Relaxed structures: Ba2CdAs2

Films of Ba2CdAs2 with (100) faces were cut to different thicknesses. Each has the bulk's composition, and bare surfaces. The in-plane lattice was held at the bulk's, and all atoms relaxed.

Ba2CdAs2 (Cmc21), relaxed in PBEsol:
{"group": "Cmc2_1", "cell": {"a": 4.556, "b": 17.175, "c": 8.033}, "sites": [["As", "4a", 0, 0.0599, 0.9291], ["As", "4a", 0, 0.3278, 0.0019], ["Ba", "4a", 0, 0.2957, 0.3922], ["Ba", "4a", 0, 0.4608, 0.7299], ["Cd", "4a", 0, 0.0938, 0.581]]}

The (100) surface of Ba2CdAs2 (Cmc21), 4.6 Å film, relaxed in PBEsol:
20
Lattice="17.1754 0 0 0 8.0327 0 0 0 15.2781" pbc="T T F"
Ba 1.644 1.882 4.344
Ba 15.531 5.899 4.344
As 16.181 0.609 5.48
As 0.994 4.625 5.48
As 3.479 0.179 6.123
As 13.697 4.196 6.123
Cd 16.078 3.144 6.183
Cd 1.098 7.16 6.183
Ba 13.172 1.142 6.417
Ba 4.003 5.159 6.417
Ba 4.584 1.142 8.861
Ba 12.591 5.159 8.861
Cd 7.49 3.144 9.095
Cd 9.686 7.16 9.095
As 12.067 0.179 9.155
As 5.109 4.196 9.155
As 7.594 0.609 9.798
As 9.582 4.625 9.798
Ba 10.232 1.882 10.934
Ba 6.944 5.899 10.934

The (100) surface of Ba2CdAs2 (Cmc21), 6.8 Å film, relaxed in PBEsol:
30
Lattice="17.1754 0 0 0 8.0327 0 0 0 17.5562" pbc="T T F"
Cd 8.236 3.352 5.733
Cd 8.939 7.369 5.733
As 7.191 1.087 6.3
As 14.622 3.663 6.344
As 9.984 5.104 6.3
As 2.554 7.679 6.344
Ba 13.161 0.867 6.557
Ba 4.014 4.883 6.557
Ba 0.366 1.889 6.737
Ba 16.81 5.906 6.737
As 15.571 0.107 8.778
As 11.17 0.254 8.778
Ba 4.846 1.25 8.778
Ba 9.051 2.524 8.778
Cd 15.018 3.049 8.778
As 1.604 4.123 8.778
As 6.006 4.271 8.778
Ba 12.329 5.266 8.778
Ba 8.124 6.541 8.778
Cd 2.157 7.065 8.778
Ba 0.366 1.889 10.819
Ba 16.81 5.906 10.819
Ba 13.161 0.867 10.999
Ba 4.014 4.883 10.999
As 14.622 3.663 11.213
As 2.554 7.679 11.213
As 7.191 1.087 11.256
As 9.984 5.104 11.256
Cd 8.236 3.352 11.823
Cd 8.939 7.369 11.823

The (100) surface of Ba2CdAs2 (Cmc21), 9.1 Å film, relaxed in PBEsol:
40
Lattice="17.1754 0 0 0 8.0327 0 0 0 19.8343" pbc="T T F"
As 14.556 3.96 6.323
As 2.619 7.977 6.323
Ba 0.464 2.258 6.359
Ba 16.711 6.274 6.359
Ba 13.427 1.086 6.697
Ba 3.749 5.102 6.697
As 7.534 0.54 6.807
Cd 7.403 3.192 6.801
As 9.641 4.557 6.807
Cd 9.772 7.209 6.801
As 16.057 0.555 8.499
Ba 4.942 0.902 8.526
As 1.118 4.571 8.499
Ba 12.233 4.919 8.526
Cd 15.495 3.358 8.694
Cd 1.68 7.374 8.694
As 5.625 3.949 8.842
As 11.55 7.965 8.842
Ba 9.395 2.145 9.078
Ba 7.781 6.161 9.078
Ba 0.807 2.145 10.757
Ba 16.368 6.161 10.757
As 14.213 3.949 10.992
As 2.963 7.965 10.992
Cd 6.908 3.358 11.14
Cd 10.268 7.374 11.14
As 7.47 0.555 11.335
Ba 13.53 0.902 11.309
As 9.706 4.571 11.335
Ba 3.645 4.919 11.309
As 16.122 0.54 13.028
Cd 15.991 3.192 13.033
As 1.054 4.557 13.028
Cd 1.185 7.209 13.033
Ba 4.839 1.086 13.138
Ba 12.336 5.102 13.138
Ba 9.052 2.258 13.475
As 5.969 3.96 13.511
Ba 8.123 6.274 13.475
As 11.207 7.977 13.511
